Relaxed structures: SrTiO3

The amount of Zr in SrTiO3 was varied, by putting it in place of one Sr atom in cells of 40 and 20 atoms. In each cell the atoms and the lattice relaxed.

Zr substituting for Sr in SrTiO3 (Pm-3m), 12.5% Zr, spin-polarized, relaxed in r2SCAN (doubtful: the cells may differ in a second way, such as a distortion that only some of them made, so their differences needn't come from the stated change):
{"group": "Pm-3m", "cell": {"a": 7.791}, "sites": [["O", "12i", 0, 0.239, 0.239], ["O", "12j", 0.2468, 0.2468, 0.5], ["Sr", "1b", 0.5, 0.5, 0.5], ["Sr", "3c", 0, 0.5, 0.5], ["Sr", "3d", 0, 0, 0.5], ["Ti", "8g", 0.249, 0.249, 0.249], ["Zr", "1a", 0, 0, 0]]}

Zr substituting for Sr in SrTiO3 (Pm-3m), 12.5% Zr, spin-polarized, relaxed in PBEsol (doubtful: the cells may differ in a second way, such as a distortion that only some of them made, so their differences needn't come from the stated change):
{"group": "Pm-3m", "cell": {"a": 7.757}, "sites": [["O", "12i", 0, 0.2383, 0.2383], ["O", "12j", 0.2465, 0.2465, 0.5], ["Sr", "1b", 0.5, 0.5, 0.5], ["Sr", "3c", 0, 0.5, 0.5], ["Sr", "3d", 0, 0, 0.5], ["Ti", "8g", 0.2489, 0.2489, 0.2489], ["Zr", "1a", 0, 0, 0]]}

Zr substituting for Sr in SrTiO3 (Pm-3m), 25% Zr, spin-polarized, relaxed in r2SCAN (doubtful: the cells may differ in a second way, such as a distortion that only some of them made, so their differences needn't come from the stated change):
20
Lattice="3.8688 3.9193 3.87 -3.87 3.9193 -3.8688 -3.8689 -3.9181 3.8689" pbc="T T T"
O -2.379 3.897 -2.378
Ti -1.879 5.889 -1.877
O -1.821 2.192 0.001
Sr -3.868 3.81 0
Sr -0.002 4.018 0.002
O -2.035 5.509 0.001
O -1.49 -0.022 1.49
O -3.87 1.59 1.835
O -0.001 2.192 1.821
Ti -1.878 5.89 1.878
Ti 1.877 5.889 1.879
Ti -1.993 1.971 1.993
O -0.001 5.509 2.035
O -3.869 -1.731 2.052
O -2.379 3.898 2.379
O 2.378 3.897 2.379
Zr -3.868 -3.189 3.868
O -2.052 -1.731 3.869
O -1.835 1.59 3.87
Sr 0 3.81 3.868

Zr substituting for Sr in SrTiO3 (Pm-3m), 25% Zr, spin-polarized, relaxed in PBEsol (doubtful: the cells may differ in a second way, such as a distortion that only some of them made, so their differences needn't come from the stated change):
20
Lattice="3.8531 3.8899 3.8535 -3.8535 3.8899 -3.8531 -3.8524 -3.8894 3.8524" pbc="T T T"
O -2.368 3.869 -2.368
Ti -1.872 5.841 -1.872
Zr -0.002 0.735 0.002
O -1.81 2.177 0
Sr -3.854 3.776 -0.001
Sr 0 3.996 0
O -2.028 5.464 0
O -1.486 -0.021 1.486
O -3.853 1.573 1.825
O 0 2.177 1.81
Ti -1.874 5.841 1.874
Ti 1.872 5.841 1.872
O -3.853 -1.71 2.041
Ti -1.98 1.952 1.98
O 0 5.464 2.028
O -2.368 3.869 2.368
O 2.368 3.869 2.368
O -2.041 -1.71 3.853
O -1.825 1.573 3.853
Sr 0.001 3.776 3.854
